Relaxed structures: MgCd3ZnTe5

Films of MgCd3ZnTe5 with (11-20) faces were cut to different thicknesses. Each has the bulk's composition, and bare surfaces. Indices refer to the conventional cell of the ordered crystal (R3m). The in-plane lattice was held at the bulk's, and all atoms relaxed.

The (11-20) surface of MgCd3ZnTe5 (R3m), 4.5 Å film, relaxed in PBEsol (VASP):
20
Lattice="18.6922 0 0 -1.0936 7.7544 0 0 0 15.2606" pbc="T T F"
Te 12.291 0.285 6.189
Te 4.622 1.585 6.202
Te 15.657 3.427 6.217
Te 7.855 4.89 6.211
Te 0.04 6.359 6.454
Cd 14.738 1.029 7.258
Mg 6.949 2.553 7.339
Zn 17.928 4.037 7.286
Cd 10.297 5.653 7.28
Cd 2.563 7.016 7.383
Cd 3.11 3.139 7.877
Mg 6.402 6.43 7.922
Zn 18.475 0.159 7.975
Cd 10.844 1.775 7.981
Cd 14.191 4.906 8.002
Te 0.586 2.482 8.806
Te 8.402 1.013 9.049
Te 15.11 7.304 9.044
Te 11.744 4.162 9.072
Te 4.076 5.462 9.058

The (11-20) surface of MgCd3ZnTe5 (R3m), 6.8 Å film, relaxed in PBEsol (VASP):
30
Lattice="18.6922 0 0 -1.0936 7.7544 0 0 0 17.5213" pbc="T T F"
Te 12.123 0.431 6.252
Te 4.346 1.93 6.257
Te 15.584 3.551 6.278
Te 7.691 5.028 6.297
Te -0.139 6.5 6.488
Cd 14.725 1.018 6.945
Mg 6.949 2.472 6.92
Cd 10.294 5.624 6.966
Cd 2.493 7.147 6.994
Zn 17.961 4.059 7.132
Te 8.378 1.005 8.761
Cd 11.224 1.335 8.761
Te 0.587 2.501 8.761
Cd 3.434 2.853 8.761
Te 11.792 4.122 8.761
Cd 14.623 4.47 8.761
Te 4.011 5.632 8.761
Mg 6.803 5.99 8.761
Te 15.088 7.265 8.761
Zn -0.962 7.566 8.761
Zn 17.961 4.059 10.389
Cd 2.493 7.147 10.527
Cd 14.725 1.018 10.576
Mg 6.949 2.472 10.602
Cd 10.294 5.624 10.555
Te -0.139 6.5 11.033
Te 15.584 3.551 11.243
Te 7.691 5.028 11.224
Te 12.123 0.431 11.269
Te 4.346 1.93 11.264

The (11-20) surface of MgCd3ZnTe5 (R3m), 9.0 Å film, relaxed in PBEsol (VASP):
40
Lattice="18.6922 0 0 -1.0936 7.7544 0 0 0 19.7819" pbc="T T F"
Te 12.169 0.41 6.175
Te 4.36 1.894 6.174
Te 15.606 3.524 6.198
Te 7.678 5.024 6.218
Te -0.136 6.507 6.536
Cd 14.709 1.056 7.059
Mg 6.864 2.556 7.098
Cd 10.225 5.683 7.052
Zn 17.904 4.089 7.229
Cd 2.463 7.204 7.162
Cd 3.313 2.95 8.527
Cd 14.495 4.57 8.527
Cd 11.148 1.434 8.552
Mg 6.722 6.081 8.572
Zn -1.018 7.649 8.714
Te 11.709 4.187 8.84
Te 8.347 1.055 8.862
Te 0.524 2.562 8.863
Te 3.96 5.674 8.905
Te 15.052 7.311 8.88
Te 12.256 0.31 10.942
Te 4.507 1.797 10.877
Te 15.599 3.434 10.902
Te 7.8 4.932 10.92
Te -0.023 6.439 10.919
Zn -0.472 3.772 11.068
Mg 7.268 2.204 11.21
Cd 10.602 5.311 11.229
Cd 15.041 0.693 11.255
Cd 2.766 6.827 11.255
Zn 18.451 0.212 12.553
Cd 3.01 3.327 12.62
Cd 10.772 1.806 12.73
Cd 14.162 4.934 12.723
Mg 6.318 6.433 12.684
Te 0.411 2.63 13.245
Te 8.225 1.147 13.564
Te 11.622 4.287 13.607
Te 3.813 5.771 13.608
Te 15.059 7.401 13.584
